Relaxed structures: InAl3P2As2

One point defect at a time was put into InAl3P2As2: P-on-Al antisite (next to 4 P); As vacancy (next to 4 Al). The perfect cell has 32 atoms. Its lattice was held, and the atoms relaxed.

InAl3P2As2 (P3m1), relaxed in vdW-DF2 (VASP):
{"group": "P3m1", "cell": {"a": 4.11, "c": 13.57}, "sites": [["Al", "1a", 0, 0, 0.258], ["Al", "1a", 0, 0, 0.7429], ["Al", "1c", "2/3", "1/3", 0.5086], ["As", "1a", 0, 0, 0.4448], ["As", "1c", "2/3", "1/3", 0.1959], ["In", "1c", "2/3", "1/3", 0.9942], ["P", "1a", 0, 0, 0.9202], ["P", "1c", "2/3", "1/3", 0.6873]]}

A neutral P-on-Al antisite (next to 4 P) in InAl3P2As2 (P3m1), 32-atom cell, relaxed in r2SCAN (our DFT code):
{"group": "P3m1", "cell": {"a": 8.02, "c": 13.194}, "sites": [["Al", "1b", "1/3", "2/3", 0.74], ["Al", "1c", "2/3", "1/3", 0.4932], ["Al", "3d", 0.1656, 0.3311, 0.4908], ["Al", "3d", 0.3324, 0.1662, 0.7432], ["Al", "3d", 0.3339, 0.1669, 0.2558], ["As", "1b", "1/3", "2/3", 0.5522], ["As", "1c", "2/3", "1/3", 0.8034], ["As", "3d", 0.1678, 0.3355, 0.8058], ["As", "3d", 0.3328, 0.1664, 0.5561], ["In", "1c", "2/3", "1/3", 0.0023], ["In", "3d", 0.1672, 0.3344, 0.007], ["P", "1b", "1/3", "2/3", 0.0878], ["P", "1b", "1/3", "2/3", 0.2616], ["P", "1c", "2/3", "1/3", 0.3126], ["P", "3d", 0.161, 0.3219, 0.3107], ["P", "3d", 0.3352, 0.1676, 0.0768]]}

A neutral P-on-Al antisite (next to 4 P) in InAl3P2As2 (P3m1), 32-atom cell, relaxed in PBEsol (our DFT code):
{"group": "P3m1", "cell": {"a": 8.007, "c": 13.154}, "sites": [["Al", "1a", 0, 0, 0.7399], ["Al", "1b", "1/3", "2/3", 0.4932], ["Al", "3d", 0.0007, 0.5004, 0.2559], ["Al", "3d", 0.3354, 0.1677, 0.4901], ["Al", "3d", 0.5007, 0.0014, 0.7436], ["As", "1a", 0, 0, 0.5517], ["As", "1b", "1/3", "2/3", 0.8034], ["As", "3d", 0.3307, 0.1654, 0.8066], ["As", "3d", 0.5004, 0.0009, 0.5558], ["In", "1b", "1/3", "2/3", 0.0022], ["In", "3d", 0.3315, 0.1658, 0.0078], ["P", "1a", 0, 0, 0.0889], ["P", "1a", 0, 0, 0.263], ["P", "1b", "1/3", "2/3", 0.3123], ["P", "3d", 0.002, 0.501, 0.0765], ["P", "3d", 0.3416, 0.1708, 0.3094]]}

A neutral P-on-Al antisite (next to 4 P) in InAl3P2As2 (P3m1), 32-atom cell, relaxed in vdW-DF2 (VASP):
{"group": "P3m1", "cell": {"a": 8.22, "c": 13.57}, "sites": [["Al", "1a", 0, 0, 0.7395], ["Al", "1b", "1/3", "2/3", 0.4914], ["Al", "3d", 0.0004, 0.5002, 0.2562], ["Al", "3d", 0.3356, 0.1678, 0.4905], ["Al", "3d", 0.5001, 0.0003, 0.7421], ["As", "1a", 0, 0, 0.5517], ["As", "1b", "1/3", "2/3", 0.8034], ["As", "3d", 0.0001, 0.5001, 0.5555], ["As", "3d", 0.3318, 0.1659, 0.8043], ["In", "1b", "1/3", "2/3", 0.0041], ["In", "3d", 0.3337, 0.1669, 0.0071], ["P", "1a", 0, 0, 0.0863], ["P", "1a", 0, 0, 0.2599], ["P", "1b", "1/3", "2/3", 0.3126], ["P", "3d", 0.0016, 0.5008, 0.0794], ["P", "3d", 0.3499, 0.1749, 0.3126]]}

A neutral As vacancy (next to 4 Al) in InAl3P2As2 (P3m1), 32-atom cell, spin-polarized, relaxed in r2SCAN (our DFT code):
{"group": "P3m1", "cell": {"a": 8.02, "c": 13.194}, "sites": [["Al", "1a", 0, 0, 0.2581], ["Al", "1a", 0, 0, 0.7087], ["Al", "1b", "1/3", "2/3", 0.4916], ["Al", "3d", 0.0005, 0.5003, 0.745], ["Al", "3d", 0.3281, 0.164, 0.5007], ["Al", "3d", 0.501, 0.002, 0.2586], ["As", "1b", "1/3", "2/3", 0.8085], ["As", "3d", 0.0035, 0.5017, 0.5585], ["As", "3d", 0.323, 0.1615, 0.7978], ["In", "1b", "1/3", "2/3", 0.0089], ["In", "3d", 0.3297, 0.1649, 0.0006], ["P", "1a", 0, 0, 0.0784], ["P", "1b", "1/3", "2/3", 0.3114], ["P", "3d", 0.3306, 0.1653, 0.3181], ["P", "3d", 0.5021, 0.0042, 0.0774]]}

A neutral As vacancy (next to 4 Al) in InAl3P2As2 (P3m1), 32-atom cell, spin-polarized, relaxed in PBEsol (our DFT code):
{"group": "P3m1", "cell": {"a": 8.007, "c": 13.154}, "sites": [["Al", "1b", "1/3", "2/3", 0.2581], ["Al", "1b", "1/3", "2/3", 0.7022], ["Al", "1c", "2/3", "1/3", 0.4909], ["Al", "3d", 0.1712, 0.3424, 0.5023], ["Al", "3d", 0.3305, 0.1653, 0.2592], ["Al", "3d", 0.334, 0.167, 0.7458], ["As", "1c", "2/3", "1/3", 0.8101], ["As", "3d", 0.1733, 0.3467, 0.7967], ["As", "3d", 0.3372, 0.1686, 0.5586], ["In", "1c", "2/3", "1/3", 0.0105], ["In", "3d", 0.1688, 0.3376, 0.9999], ["P", "1b", "1/3", "2/3", 0.078], ["P", "1c", "2/3", "1/3", 0.3102], ["P", "3d", 0.1683, 0.3367, 0.3189], ["P", "3d", 0.3279, 0.164, 0.0771]]}

A neutral As vacancy (next to 4 Al) in InAl3P2As2 (P3m1), 32-atom cell, spin-polarized, relaxed in vdW-DF2 (VASP):
{"group": "P3m1", "cell": {"a": 8.22, "c": 13.57}, "sites": [["Al", "1a", 0, 0, 0.2577], ["Al", "1a", 0, 0, 0.7221], ["Al", "1b", "1/3", "2/3", 0.4909], ["Al", "3d", 0.3316, 0.1658, 0.4949], ["Al", "3d", 0.5001, 0.0003, 0.2579], ["Al", "3d", 0.5002, 0.0005, 0.7438], ["As", "1b", "1/3", "2/3", 0.8056], ["As", "3d", 0.0021, 0.5011, 0.557], ["As", "3d", 0.3281, 0.164, 0.8002], ["In", "1b", "1/3", "2/3", 0.0073], ["In", "3d", 0.3319, 0.1659, 0.0042], ["P", "1a", 0, 0, 0.0802], ["P", "1b", "1/3", "2/3", 0.3127], ["P", "3d", 0.3321, 0.1661, 0.3152], ["P", "3d", 0.5006, 0.0012, 0.0799]]}
